Trigonal SrMg2Cu from first principles

This crystal was built from SrMg2Pt (R3m) by replacing Pt by Cu.

We optimised the atoms and lattice with plane-wave r2SCAN in our DFT code, keeping the symmetry. For comparison we relaxed it with PBEsol (our DFT code).

Computing times, on virtual CPUs of a shared AMD EPYC server
Method | k-points | One run
r2SCAN (our DFT code) | 10×10×10 | 76 s on 1 CPU
PBEsol (our DFT code) | 10×10×10 | 37 s on 1 CPU
v2-sregTM (VASP) | 10×10×10 | not given
r2SCAN+SOC (our DFT code) | 10×10×10 | 2.6 min on 1 CPU
HSE06 (our DFT code) | 8×8×8 | 52 s on 6 CPUs
One run is the wall time to compute the 4-atom cell from scratch, at fixed geometry with those k-points, plus any analysis of its bands, orbitals and charges, which differs between methods.

The plasma energy is the unscreened one, from the bands' slopes on the Fermi surface, which was sampled on a fine grid of its own, and not on the k-mesh. It is not the plasmon's energy, which is shifted by transitions between bands. Among metals that have been measured, Drude fits to optical data mostly come within 10% of such values for simple and noble metals. They are up to about 40% lower for transition metals and their compounds, and lower still for strongly correlated ones. The mean over directions is a root mean square, and can be far from the value in any one direction: here the values in the basal plane and along c differ by a factor of up to 1.5. The product ρλ of resistivity and mean free path follows from the Fermi surface alone, which was sampled on a fine grid of its own, and not on the k-mesh. It assumes one mean free path λ for all electrons, and gives neither ρ nor λ by itself. The smaller it is, the less resistivity a thin film's or wire's surfaces add. As a guide to real films it is rough: among metals that have been measured, fits to resistivity against thickness match it for some, and are larger for most, at times tenfold. The mean over directions is a harmonic one, and can be far from the value in any one direction: here the values in the basal plane and along c differ by a factor of up to 1.7.

Formation energy (eV/atom): r2SCAN gives 0.013, PBEsol gives 0.018
Volume per atom (Å³): r2SCAN gives 27.24, PBEsol gives 26.21
Drude plasma energy (mean over directions), in eV: r2SCAN gives 5.26, PBEsol gives 5.21
Resistivity times mean free path, ρλ (mean over directions), in 10⁻¹⁶ Ω m²: r2SCAN gives 12.9, PBEsol gives 12.5

It has no band gap in r2SCAN. It has none in HSE06 either.

At 0 K, PBEsol finds an imaginary vibration in a supercell of 256 atoms, which may only come from too few k-points.

Trigonal, R3m (No. 160, hexagonal axes), with a = 4.710 Å, c = 17.012 Å
Mg 3a (0, 0, 0.1974), 3a (0, 0, 0.4726)
Sr 3a (0, 0, 0.9987)
Cu 3a (0, 0, 0.8115)